Trigonal HfTa3C2N2 from first principles

The starting structure is that of TaN (P6_3/mmc), with 1/2 of the N replaced by C and 1/4 of the Ta replaced by Hf in one ordered arrangement.

How was it computed?
VASP relaxed the cell in PBE, with PBE PAW potentials (C, N, Hf_pv, Ta_pv), a 520 eV cutoff, Gaussian smearing of 0.1 eV. A copy was also relaxed with the machine-learned potential SevenNet-l3i5.

Computing times, on virtual CPUs of a shared server
Method | k-points | One run
PBE (VASP) | 14×14×3 | 4.5 min on 1 CPU
SCAN (VASP) | 14×14×3 | 5 min on 4 CPUs
SevenNet-l3i5 | n/a | under 1 s on 1 CPU
One run is the wall time to compute the 8-atom cell from scratch, at fixed geometry with those k-points, plus any analysis of its bands, orbitals and charges, which differs between methods.

The density of states is a broadened average over interpolated bands, and can be 20% or more from the value at the Fermi level itself. The formation energy's elemental references include diamond-cubic C.

Where are the atoms?
Trigonal, P3m1 (No. 156), with a = 3.085 Å, c = 11.364 Å
C 1c (2/3, 1/3, 0.3750), 1c (2/3, 1/3, 0.8701)
N 1b (1/3, 2/3, 0.1268), 1b (1/3, 2/3, 0.6257)
Hf 1a (0, 0, 0.9992)
Ta 1a (0, 0, 0.2517), 1a (0, 0, 0.4994), 1a (0, 0, 0.7521)

What is known of its stability?
At 0 K, SevenNet-l3i5 finds no imaginary vibration in a supercell of 32 atoms.

What does the calculation predict?
Property | PBE | SevenNet-l3i5
Formation energy (eV/atom) | −0.673 | −0.641
Volume per atom (Å³) | 11.71 | 11.68
Bulk modulus (GPa) | n/a | 270
Density of states at E_F (states/eV per atom) | 0.44 | n/a

It has no band gap in PBE, and the states at the Fermi level are mainly Ta d.